Crystal record: Ge5S2SeTe2 (Cm)

The starting structure is that of GeTe (R3m), with 2/5 of the Te replaced by S and 1/5 of the Te replaced by Se in one ordered arrangement.

Method
We optimised the atoms and lattice with plane-wave PBEsol in our DFT code, keeping the symmetry. For comparison we relaxed it with the machine-learned potential MACE-MPA-0.

Computing times, on virtual CPUs of a shared AMD EPYC server
Method | k-points | One run
PBEsol (our DFT code) | 6×6×6 | 81 s on 1 CPU
r2SCAN (VASP) | 6×6×6 | not given
MS-PBEl (VASP) | 6×6×6 | not given
HSE06 (our DFT code) | 4×4×4 | 2.1 min on 2 CPUs
MACE-MPA-0 | n/a | under 1 s on 1 CPU
One run is the wall time to compute the 10-atom cell from scratch, at fixed geometry with those k-points, plus any analysis of its bands, orbitals and charges, which differs between methods. Semilocal runs correct the energies, forces and stresses of HSE06 (our DFT code) for a coarse k-mesh, and a single run's time leaves them out.

The formation energy's elemental references include the S8 molecule.

Structure
{"space_group": "Cm (No. 8)", "abc_angstrom": [28.782, 3.955, 4.135], "angles": [90, 95.12, 90], "sites": [["S", "2a", 0.9049, 0, 0.9715], ["S", "2a", 0.1088, 0, 0.193], ["Ge", "2a", 0.9909, 0, 0.0129], ["Ge", "2a", 0.3979, 0, 0.3571], ["Ge", "2a", 0.8042, 0, 0.7645], ["Ge", "2a", 0.1947, 0, 0.2286], ["Ge", "2a", 0.603, 0, 0.5725], ["Se", "2a", 0.3062, 0, 0.3358], ["Te", "2a", 0.7065, 0, 0.755], ["Te", "2a", 0.5037, 0, 0.54]]}

Properties
Formation energy (eV/atom): PBEsol gives −0.159, MACE-MPA-0 gives −0.156
Volume per atom (Å³): PBEsol gives 23.44, MACE-MPA-0 gives 25.07
Bulk modulus (GPa): MACE-MPA-0 gives 33

It has no band gap in PBEsol.

Stability
At 0 K, MACE-MPA-0 finds no imaginary vibration in a supercell of 40 atoms.